Relaxed structures: Sc2TiZnN

One point defect at a time was put into Sc2TiZnN: Sc vacancy; Ti-on-Zn antisite; N interstitial. The perfect cell has 30 atoms. Its lattice was held, and the atoms relaxed.

Sc2TiZnN (P4/mmm), relaxed in r2SCAN+rVV10:
{"group": "P4/mmm", "cell": {"a": 4.343, "c": 4.129}, "sites": [["N", "1b", 0, 0, 0.5], ["Sc", "2e", 0, 0.5, 0.5], ["Ti", "1a", 0, 0, 0], ["Zn", "1c", 0.5, 0.5, 0]]}

A neutral Sc vacancy in Sc2TiZnN (P4/mmm), 30-atom cell, relaxed in r2SCAN:
{"group": "C2/m", "cell": {"a": 12.014, "b": 8.713, "c": 9.349, "beta": 105.74}, "sites": [["N", "4g", 0, 0.2526, 0], ["N", "8j", 0.1666, 0.2494, 0.6699], ["Sc", "2b", 0, 0.5, 0], ["Sc", "4h", 0, 0.241, 0.5], ["Sc", "4i", 0.1573, 0.5, 0.6653], ["Sc", "4i", 0.1775, 0, 0.673], ["Sc", "8j", 0.1641, 0.2307, 0.1628], ["Ti", "4f", 0.25, 0.25, 0.5], ["Ti", "8j", 0.0827, 0.2359, 0.8368], ["Zn", "4i", 0.0839, 0.5, 0.3338], ["Zn", "4i", 0.087, 0, 0.3425], ["Zn", "4i", 0.2425, 0.5, 0.0035]]}

A neutral Sc vacancy in Sc2TiZnN (P4/mmm), 30-atom cell, relaxed in PBEsol:
{"group": "C2/m", "cell": {"a": 11.926, "b": 8.648, "c": 9.281, "beta": 105.75}, "sites": [["N", "4g", 0, 0.2519, 0], ["N", "8j", 0.1668, 0.2494, 0.6697], ["Sc", "2b", 0, 0.5, 0], ["Sc", "4h", 0, 0.2411, 0.5], ["Sc", "4i", 0.157, 0.5, 0.6645], ["Sc", "4i", 0.1775, 0, 0.6724], ["Sc", "8j", 0.1645, 0.2305, 0.1625], ["Ti", "4f", 0.25, 0.25, 0.5], ["Ti", "8j", 0.0823, 0.236, 0.8358], ["Zn", "4i", 0.0837, 0.5, 0.3333], ["Zn", "4i", 0.0869, 0, 0.3424], ["Zn", "4i", 0.2418, 0.5, 0.0038]]}

A neutral Sc vacancy in Sc2TiZnN (P4/mmm), 30-atom cell, relaxed in r2SCAN+rVV10:
{"group": "C2/m", "cell": {"a": 11.986, "b": 8.686, "c": 9.331, "beta": 105.82}, "sites": [["N", "4g", 0, 0.2521, 0], ["N", "8j", 0.1666, 0.2494, 0.6698], ["Sc", "2b", 0, 0.5, 0], ["Sc", "4h", 0, 0.2405, 0.5], ["Sc", "4i", 0.1569, 0.5, 0.6647], ["Sc", "4i", 0.178, 0, 0.6736], ["Sc", "8j", 0.1642, 0.2298, 0.1626], ["Ti", "4f", 0.25, 0.25, 0.5], ["Ti", "8j", 0.0824, 0.2359, 0.8365], ["Zn", "4i", 0.0839, 0.5, 0.3334], ["Zn", "4i", 0.0871, 0, 0.3425], ["Zn", "4i", 0.2423, 0.5, 0.0031]]}

A neutral Ti-on-Zn antisite in Sc2TiZnN (P4/mmm), 30-atom cell, relaxed in r2SCAN:
{"group": "C2/m", "cell": {"a": 12.014, "b": 8.713, "c": 9.349, "beta": 105.74}, "sites": [["N", "4f", 0.25, 0.25, 0.5], ["N", "8j", 0.0834, 0.2518, 0.8353], ["Sc", "4e", 0.25, 0.25, 0], ["Sc", "4i", 0.0785, 0, 0.8427], ["Sc", "4i", 0.0885, 0.5, 0.825], ["Sc", "4i", 0.2457, 0.5, 0.51], ["Sc", "8j", 0.0845, 0.2506, 0.3308], ["Ti", "2c", 0, 0, 0.5], ["Ti", "4g", 0, 0.2688, 0], ["Ti", "8j", 0.161, 0.2293, 0.6618], ["Zn", "2d", 0, 0.5, 0.5], ["Zn", "4i", 0.1647, 0, 0.1644], ["Zn", "4i", 0.1657, 0.5, 0.1636]]}

A neutral Ti-on-Zn antisite in Sc2TiZnN (P4/mmm), 30-atom cell, relaxed in PBEsol:
{"group": "C2/m", "cell": {"a": 11.926, "b": 8.648, "c": 9.281, "beta": 105.75}, "sites": [["N", "4f", 0.25, 0.25, 0.5], ["N", "8j", 0.0833, 0.2516, 0.835], ["Sc", "4e", 0.25, 0.25, 0], ["Sc", "4i", 0.0778, 0, 0.8449], ["Sc", "4i", 0.0896, 0.5, 0.8233], ["Sc", "4i", 0.2447, 0.5, 0.512], ["Sc", "8j", 0.0847, 0.2514, 0.3306], ["Ti", "2c", 0, 0, 0.5], ["Ti", "4g", 0, 0.2714, 0], ["Ti", "8j", 0.1611, 0.2268, 0.6618], ["Zn", "2d", 0, 0.5, 0.5], ["Zn", "4i", 0.1648, 0, 0.1649], ["Zn", "4i", 0.1657, 0.5, 0.1638]]}

A neutral Ti-on-Zn antisite in Sc2TiZnN (P4/mmm), 30-atom cell, relaxed in r2SCAN+rVV10:
{"group": "C2/m", "cell": {"a": 11.986, "b": 8.686, "c": 9.331, "beta": 105.82}, "sites": [["N", "4f", 0.25, 0.25, 0.5], ["N", "8j", 0.0834, 0.2518, 0.8353], ["Sc", "4e", 0.25, 0.25, 0], ["Sc", "4i", 0.0785, 0, 0.8425], ["Sc", "4i", 0.0886, 0.5, 0.8251], ["Sc", "4i", 0.2457, 0.5, 0.5098], ["Sc", "8j", 0.0844, 0.2508, 0.3309], ["Ti", "2c", 0, 0, 0.5], ["Ti", "4g", 0, 0.2686, 0], ["Ti", "8j", 0.1612, 0.2299, 0.6621], ["Zn", "2d", 0, 0.5, 0.5], ["Zn", "4i", 0.1648, 0, 0.1644], ["Zn", "4i", 0.1657, 0.5, 0.1636]]}

A neutral N interstitial in Sc2TiZnN (P4/mmm), 30-atom cell, relaxed in r2SCAN:
{"group": "C2/m", "cell": {"a": 12.014, "b": 8.713, "c": 9.349, "beta": 105.74}, "sites": [["N", "2d", 0, 0.5, 0.5], ["N", "4e", 0.25, 0.25, 0], ["N", "8j", 0.0833, 0.249, 0.333], ["Sc", "4f", 0.25, 0.25, 0.5], ["Sc", "4i", 0.0793, 0, 0.3448], ["Sc", "4i", 0.0851, 0.5, 0.3262], ["Sc", "4i", 0.2435, 0.5, 0.0064], ["Sc", "8j", 0.0822, 0.245, 0.8372], ["Ti", "4h", 0, 0.2743, 0.5], ["Ti", "8j", 0.1697, 0.2352, 0.1695], ["Zn", "2a", 0, 0, 0], ["Zn", "2b", 0, 0.5, 0], ["Zn", "4i", 0.1682, 0, 0.6691], ["Zn", "4i", 0.1779, 0.5, 0.6794]]}

A neutral N interstitial in Sc2TiZnN (P4/mmm), 30-atom cell, relaxed in PBEsol:
{"group": "C2/m", "cell": {"a": 11.926, "b": 8.648, "c": 9.281, "beta": 105.75}, "sites": [["N", "2d", 0, 0.5, 0.5], ["N", "4e", 0.25, 0.25, 0], ["N", "8j", 0.0834, 0.2488, 0.333], ["Sc", "4f", 0.25, 0.25, 0.5], ["Sc", "4i", 0.0793, 0, 0.3446], ["Sc", "4i", 0.0852, 0.5, 0.3264], ["Sc", "4i", 0.2437, 0.5, 0.0065], ["Sc", "8j", 0.082, 0.2453, 0.8374], ["Ti", "4h", 0, 0.2736, 0.5], ["Ti", "8j", 0.1701, 0.2353, 0.1697], ["Zn", "2a", 0, 0, 0], ["Zn", "2b", 0, 0.5, 0], ["Zn", "4i", 0.168, 0, 0.6691], ["Zn", "4i", 0.1772, 0.5, 0.6789]]}

A neutral N interstitial in Sc2TiZnN (P4/mmm), 30-atom cell, relaxed in r2SCAN+rVV10:
{"group": "C2/m", "cell": {"a": 11.986, "b": 8.686, "c": 9.331, "beta": 105.82}, "sites": [["N", "2d", 0, 0.5, 0.5], ["N", "4e", 0.25, 0.25, 0], ["N", "8j", 0.0833, 0.2491, 0.3331], ["Sc", "4f", 0.25, 0.25, 0.5], ["Sc", "4i", 0.0794, 0, 0.3446], ["Sc", "4i", 0.085, 0.5, 0.3262], ["Sc", "4i", 0.2436, 0.5, 0.0061], ["Sc", "8j", 0.0822, 0.245, 0.8371], ["Ti", "4h", 0, 0.2736, 0.5], ["Ti", "8j", 0.1697, 0.2357, 0.1695], ["Zn", "2a", 0, 0, 0], ["Zn", "2b", 0, 0.5, 0], ["Zn", "4i", 0.1681, 0, 0.6691], ["Zn", "4i", 0.1778, 0.5, 0.6792]]}
